Relaxed structures: MnSe

In MnSe, every Mn atom was replaced by Cr, Co, Ni or Zn. Each began in the structure of MnSe, and the atoms and the lattice relaxed within its symmetry.

MnSe (P63/mmc), spin-polarized, relaxed in BLYP (VASP):
{"group": "P6_3/mmc", "cell": {"a": 3.879, "c": 6.311}, "sites": [["Mn", "2a", 0, 0, 0], ["Se", "2d", "1/3", "2/3", 0.75]]}

MnSe (P63/mmc), spin-polarized, relaxed in LAK (VASP):
{"group": "P6_3/mmc", "cell": {"a": 3.875, "c": 6.377}, "sites": [["Mn", "2a", 0, 0, 0], ["Se", "2d", "1/3", "2/3", 0.75]]}

MnSe (P63/mmc), spin-polarized, relaxed in WC (SIESTA):
{"group": "P6_3/mmc", "cell": {"a": 3.737, "c": 6.158}, "sites": [["Mn", "2a", 0, 0, 0], ["Se", "2d", "1/3", "2/3", 0.75]]}

CrSe (P63/mmc), spin-polarized, relaxed in PBEsol (GPAW):
{"group": "P6_3/mmc", "cell": {"a": 3.569, "c": 5.879}, "sites": [["Cr", "2a", 0, 0, 0], ["Se", "2d", "1/3", "2/3", 0.75]]}

CrSe (started in P63/mmc), spin-polarized, relaxed in BLYP (VASP):
{"group": "P-3m1", "cell": {"a": 3.827, "c": 6.084}, "sites": [["Cr", "1a", 0, 0, 0], ["Cr", "1b", 0, 0, 0.5], ["Se", "2d", "1/3", "2/3", 0.7507]]}

CrSe (started in P63/mmc), spin-polarized, relaxed in WC (SIESTA):
{"group": "P-3m1", "cell": {"a": 3.685, "c": 5.941}, "sites": [["Cr", "1a", 0, 0, 0], ["Cr", "1b", 0, 0, 0.5], ["Se", "2d", "1/3", "2/3", 0.7507]]}

CoSe (P63/mmc), relaxed in PBEsol (GPAW):
{"group": "P6_3/mmc", "cell": {"a": 3.555, "c": 5.115}, "sites": [["Co", "2a", 0, 0, 0], ["Se", "2d", "1/3", "2/3", 0.75]]}

CoSe (P63/mmc), relaxed in BLYP (VASP):
{"group": "P6_3/mmc", "cell": {"a": 3.682, "c": 5.363}, "sites": [["Co", "2a", 0, 0, 0], ["Se", "2d", "1/3", "2/3", 0.75]]}

CoSe (P63/mmc), relaxed in LAK (VASP):
{"group": "P6_3/mmc", "cell": {"a": 3.582, "c": 5.539}, "sites": [["Co", "2a", 0, 0, 0], ["Se", "2d", "1/3", "2/3", 0.75]]}

CoSe (P63/mmc), relaxed in WC (SIESTA):
{"group": "P6_3/mmc", "cell": {"a": 3.594, "c": 5.195}, "sites": [["Co", "2a", 0, 0, 0], ["Se", "2d", "1/3", "2/3", 0.75]]}

NiSe (P63/mmc), relaxed in BLYP (VASP):
{"group": "P6_3/mmc", "cell": {"a": 3.773, "c": 5.412}, "sites": [["Ni", "2a", 0, 0, 0], ["Se", "2d", "1/3", "2/3", 0.75]]}

NiSe (P63/mmc), relaxed in LAK (VASP):
{"group": "P6_3/mmc", "cell": {"a": 3.694, "c": 5.443}, "sites": [["Ni", "2a", 0, 0, 0], ["Se", "2d", "1/3", "2/3", 0.75]]}

NiSe (P63/mmc), relaxed in WC (SIESTA):
{"group": "P6_3/mmc", "cell": {"a": 3.678, "c": 5.196}, "sites": [["Ni", "2a", 0, 0, 0], ["Se", "2d", "1/3", "2/3", 0.75]]}

ZnSe (P63/mmc), unstable to distortion according to a learned potential, relaxed in BLYP (VASP):
{"group": "P6_3/mmc", "cell": {"a": 3.912, "c": 6.353}, "sites": [["Se", "2d", "1/3", "2/3", 0.75], ["Zn", "2a", 0, 0, 0]]}

ZnSe (P63/mmc), unstable to distortion according to a learned potential, relaxed in LAK (VASP):
{"group": "P6_3/mmc", "cell": {"a": 3.843, "c": 6.203}, "sites": [["Se", "2d", "1/3", "2/3", 0.75], ["Zn", "2a", 0, 0, 0]]}

ZnSe (P63/mmc), unstable to distortion according to a learned potential, relaxed in WC (SIESTA):
{"group": "P6_3/mmc", "cell": {"a": 3.781, "c": 6.085}, "sites": [["Se", "2d", "1/3", "2/3", 0.75], ["Zn", "2a", 0, 0, 0]]}
